Hexagonal HfZnGa from first principles

HfZnGa was built from TiZnGa (P63/mmc) by replacing Ti by Hf.

Method
We optimised the atoms and lattice with plane-wave r2SCAN in our DFT code, keeping the symmetry. We then ran RPA@r2SCAN (VASP) on the result. For comparison we relaxed it with PBEsol (our DFT code) and the machine-learned potential PET-OMat-S.

Computing times, on virtual CPUs of a shared AMD EPYC server
Method | k-points | One run
r2SCAN (our DFT code) | 11×11×7 | 51 s on 1 CPU
r2SCAN (VASP) | 11×11×7 | not given
PBEsol (our DFT code) | 11×11×7 | 40 s on 1 CPU
r2SCAN+D3(BJ) (our DFT code) | 11×11×7 | 35 s on 1 CPU
HSE06 (our DFT code) | 9×9×6 | 44 s on 8 CPUs
RPA@r2SCAN (VASP) | n/a | not given
PET-OMat-S | n/a | under 1 s on 1 CPU
One run is the wall time to compute the 6-atom cell from scratch, at fixed geometry with those k-points, plus any analysis of its bands, orbitals and charges, which differs between methods. The RPA's time for a cell covers about twenty starts of its program, on the primitive cell and several k-meshes, which count as one run.

The RPA's numerical error is about 5 meV per atom in a crystal with a clear gap and 15 in one without, or at times three times that, so it doesn't resolve smaller differences. The density of states is a broadened average over interpolated bands, and can be 20% or more from the value at the Fermi level itself.

Structure
The crystal is hexagonal (P63/mmc). Its primitive cell in POSCAR format:
HfZnGa
1.0
4.2481 0 0
-2.124 3.6789 0
0 0 6.364
Hf Zn Ga
2 2 2
Direct
0 0 0
0 0 0.5
0.3333 0.6667 0.25
0.6667 0.3333 0.75
0.3333 0.6667 0.75
0.6667 0.3333 0.25

Properties
Property | r2SCAN | PBEsol | RPA@r2SCAN | PET-OMat-S
Formation energy (eV/atom) | −0.438 | −0.424 | −0.371 | −0.369
Volume per atom (Å³) | 16.58 | 16.30 | n/a | 17.01
Bulk modulus (GPa) | n/a | 129 | n/a | 114
Density of states at E_F (states/eV per atom) | 0.33 | 0.35 | n/a | n/a
Shear modulus (GPa) | n/a | 86 | n/a | 75
Debye temperature from elasticity (K) | n/a | 369 | n/a | 347

It has no band gap in r2SCAN, and the states at the Fermi level are mainly Hf d. It has none in HSE06 either.

Stability
At 0 K, PBEsol finds no imaginary vibration at the zone centre, though PET-OMat-S finds it unstable, with imaginary vibration in a supercell of 48 atoms (down to 27i cm⁻¹).